Crystal record: Ti4AuAsP2 (P-6m2)

Ti4AuAsP2 was built from Ti4AuAsN2 (P-6m2) by replacing N by P.

Structure relaxed by r2SCAN in the program VASP. Relaxed separately: PBEsol (VASP) and the machine-learned potential MACE-MPA-0.

Computing times, on virtual CPUs of a shared Intel Xeon server
Method | k-points | One run
r2SCAN (VASP) | 13×13×3 | not given
r2SCAN (GPAW) | 13×13×3 | 5.1 min on 8 CPUs
PBEsol (VASP) | 13×13×3 | not given
revTPSS (VASP) | 13×13×3 | not given
MS1 (VASP) | 13×13×3 | not given
MACE-MPA-0 | n/a | under 1 s on 1 CPU
One run is the wall time to compute the 8-atom cell from scratch, at fixed geometry with those k-points, plus any analysis of its bands, orbitals and charges, which differs between methods.

The formation energy's elemental references include orthorhombic P. The density of states is a broadened average over interpolated bands, and can be 20% or more from the value at the Fermi level itself.

The crystal is hexagonal (P-6m2). Its primitive cell in fractional coordinates:
a, b, c = 3.496, 3.496, 12.585 Å; α, β, γ = 90°, 90°, 120°
P 0.6667 0.3333 0.2576
P 0.6667 0.3333 0.7424
Ti 0 0 0.3684
Ti 0 0 0.6316
Ti 0.3333 0.6667 0.1531
Ti 0.3333 0.6667 0.8469
As 0.3333 0.6667 0.5
Au 0 0 0

Formation energy (eV/atom): r2SCAN gives −1.003, PBEsol gives −0.950, MACE-MPA-0 gives −0.887
Volume per atom (Å³): r2SCAN gives 16.65, PBEsol gives 16.16, MACE-MPA-0 gives 16.76
Bulk modulus (GPa): MACE-MPA-0 gives 107
Density of states at E_F (states/eV per atom): r2SCAN gives 0.80, PBEsol gives 0.79

It has no band gap in r2SCAN, and the states at the Fermi level are mainly Ti d.

At 0 K, MACE-MPA-0 finds no imaginary vibration in a supercell of 32 atoms.